Relaxed structures: Ti2W3CN4

In Ti2W3CN4, every Ti atom was replaced by V, Ru or Hf. Each began in the structure of Ti2W3CN4, and the atoms and the lattice relaxed within its symmetry.

Ti2W3CN4 (P3m1), relaxed in r2SCAN (our DFT code):
{"group": "P3m1", "cell": {"a": 2.88, "c": 13.945}, "sites": [["C", "1a", 0, 0, 0.8002], ["N", "1a", 0, 0, 0.2], ["N", "1a", 0, 0, 0.4011], ["N", "1a", 0, 0, 0.5986], ["N", "1a", 0, 0, 0.9996], ["Ti", "1b", "1/3", "2/3", 0.1049], ["Ti", "1b", "1/3", "2/3", 0.2949], ["W", "1b", "1/3", "2/3", 0.4965], ["W", "1b", "1/3", "2/3", 0.7012], ["W", "1b", "1/3", "2/3", 0.903]]}

Ti2W3CN4 (P3m1), relaxed in r2SCAN+rVV10 (VASP):
{"group": "P3m1", "cell": {"a": 2.875, "c": 13.943}, "sites": [["C", "1a", 0, 0, 0.8002], ["N", "1a", 0, 0, 0.2], ["N", "1a", 0, 0, 0.401], ["N", "1a", 0, 0, 0.5987], ["N", "1a", 0, 0, 0.9996], ["Ti", "1b", "1/3", "2/3", 0.1047], ["Ti", "1b", "1/3", "2/3", 0.2951], ["W", "1b", "1/3", "2/3", 0.4967], ["W", "1b", "1/3", "2/3", 0.7012], ["W", "1b", "1/3", "2/3", 0.9028]]}

V2W3CN4 (P3m1), relaxed in PBEsol (our DFT code):
{"group": "P3m1", "cell": {"a": 2.824, "c": 13.718}, "sites": [["C", "1a", 0, 0, 0.8038], ["N", "1a", 0, 0, 0.0092], ["N", "1a", 0, 0, 0.2], ["N", "1a", 0, 0, 0.391], ["N", "1a", 0, 0, 0.5957], ["V", "1b", "1/3", "2/3", 0.1061], ["V", "1b", "1/3", "2/3", 0.294], ["W", "1b", "1/3", "2/3", 0.492], ["W", "1b", "1/3", "2/3", 0.701], ["W", "1b", "1/3", "2/3", 0.9072]]}

V2W3CN4 (P3m1), relaxed in r2SCAN+rVV10 (VASP):
{"group": "P3m1", "cell": {"a": 2.834, "c": 13.778}, "sites": [["C", "1a", 0, 0, 0.8034], ["N", "1a", 0, 0, 0.0083], ["N", "1a", 0, 0, 0.2001], ["N", "1a", 0, 0, 0.392], ["N", "1a", 0, 0, 0.596], ["V", "1b", "1/3", "2/3", 0.1059], ["V", "1b", "1/3", "2/3", 0.294], ["W", "1b", "1/3", "2/3", 0.4924], ["W", "1b", "1/3", "2/3", 0.7013], ["W", "1b", "1/3", "2/3", 0.9066]]}

Ru2W3CN4 (P3m1), spin-polarized, unstable to distortion according to a learned potential, relaxed in PBEsol (our DFT code):
{"group": "P3m1", "cell": {"a": 2.862, "c": 14.366}, "sites": [["C", "1a", 0, 0, 0.7975], ["N", "1a", 0, 0, 0.1999], ["N", "1a", 0, 0, 0.418], ["N", "1a", 0, 0, 0.6026], ["N", "1a", 0, 0, 0.986], ["Ru", "1b", "1/3", "2/3", 0.1069], ["Ru", "1b", "1/3", "2/3", 0.285], ["W", "1b", "1/3", "2/3", 0.5037], ["W", "1b", "1/3", "2/3", 0.702], ["W", "1b", "1/3", "2/3", 0.8983]]}

Ru2W3CN4 (P3m1), spin-polarized, unstable to distortion according to a learned potential, relaxed in r2SCAN+rVV10 (VASP):
{"group": "P3m1", "cell": {"a": 2.872, "c": 14.45}, "sites": [["C", "1a", 0, 0, 0.7979], ["N", "1a", 0, 0, 0.1976], ["N", "1a", 0, 0, 0.4197], ["N", "1a", 0, 0, 0.6037], ["N", "1a", 0, 0, 0.9862], ["Ru", "1b", "1/3", "2/3", 0.1045], ["Ru", "1b", "1/3", "2/3", 0.2847], ["W", "1b", "1/3", "2/3", 0.505], ["W", "1b", "1/3", "2/3", 0.7029], ["W", "1b", "1/3", "2/3", 0.8978]]}

Hf2W3CN4 (P3m1), relaxed in PBEsol (our DFT code):
{"group": "P3m1", "cell": {"a": 2.933, "c": 14.317}, "sites": [["C", "1a", 0, 0, 0.7962], ["Hf", "1b", "1/3", "2/3", 0.0982], ["Hf", "1b", "1/3", "2/3", 0.3019], ["N", "1a", 0, 0, 0.2002], ["N", "1a", 0, 0, 0.4128], ["N", "1a", 0, 0, 0.6023], ["N", "1a", 0, 0, 0.9881], ["W", "1b", "1/3", "2/3", 0.5049], ["W", "1b", "1/3", "2/3", 0.7006], ["W", "1b", "1/3", "2/3", 0.8948]]}

Hf2W3CN4 (P3m1), relaxed in r2SCAN+rVV10 (VASP):
{"group": "P3m1", "cell": {"a": 2.939, "c": 14.342}, "sites": [["C", "1a", 0, 0, 0.7963], ["Hf", "1b", "1/3", "2/3", 0.0983], ["Hf", "1b", "1/3", "2/3", 0.3018], ["N", "1a", 0, 0, 0.2002], ["N", "1a", 0, 0, 0.4122], ["N", "1a", 0, 0, 0.6022], ["N", "1a", 0, 0, 0.9888], ["W", "1b", "1/3", "2/3", 0.5048], ["W", "1b", "1/3", "2/3", 0.7008], ["W", "1b", "1/3", "2/3", 0.8948]]}

Ru2W3CN4 (P3m1), held on the lattice of Ti2W3CN4, relaxed in r2SCAN (our DFT code):
{"group": "P3m1", "cell": {"a": 2.88, "c": 13.945}, "sites": [["C", "1a", 0, 0, 0.799], ["N", "1a", 0, 0, 0.2023], ["N", "1a", 0, 0, 0.4125], ["N", "1a", 0, 0, 0.6005], ["N", "1a", 0, 0, 0.991], ["Ru", "1b", "1/3", "2/3", 0.1077], ["Ru", "1b", "1/3", "2/3", 0.2839], ["W", "1b", "1/3", "2/3", 0.5], ["W", "1b", "1/3", "2/3", 0.7019], ["W", "1b", "1/3", "2/3", 0.9012]]}

Ru2W3CN4 (P3m1), held on the lattice of Ti2W3CN4, relaxed in PBEsol (our DFT code):
{"group": "P3m1", "cell": {"a": 2.866, "c": 13.871}, "sites": [["C", "1a", 0, 0, 0.7994], ["N", "1a", 0, 0, 0.2014], ["N", "1a", 0, 0, 0.4108], ["N", "1a", 0, 0, 0.6002], ["N", "1a", 0, 0, 0.9925], ["Ru", "1b", "1/3", "2/3", 0.1081], ["Ru", "1b", "1/3", "2/3", 0.2851], ["W", "1b", "1/3", "2/3", 0.4993], ["W", "1b", "1/3", "2/3", 0.7015], ["W", "1b", "1/3", "2/3", 0.9018]]}

Ru2W3CN4 (P3m1), held on the lattice of Ti2W3CN4, relaxed in r2SCAN+rVV10 (VASP):
{"group": "P3m1", "cell": {"a": 2.875, "c": 13.943}, "sites": [["C", "1a", 0, 0, 0.799], ["N", "1a", 0, 0, 0.201], ["N", "1a", 0, 0, 0.4118], ["N", "1a", 0, 0, 0.6005], ["N", "1a", 0, 0, 0.9917], ["Ru", "1b", "1/3", "2/3", 0.108], ["Ru", "1b", "1/3", "2/3", 0.2848], ["W", "1b", "1/3", "2/3", 0.5001], ["W", "1b", "1/3", "2/3", 0.7019], ["W", "1b", "1/3", "2/3", 0.9011]]}
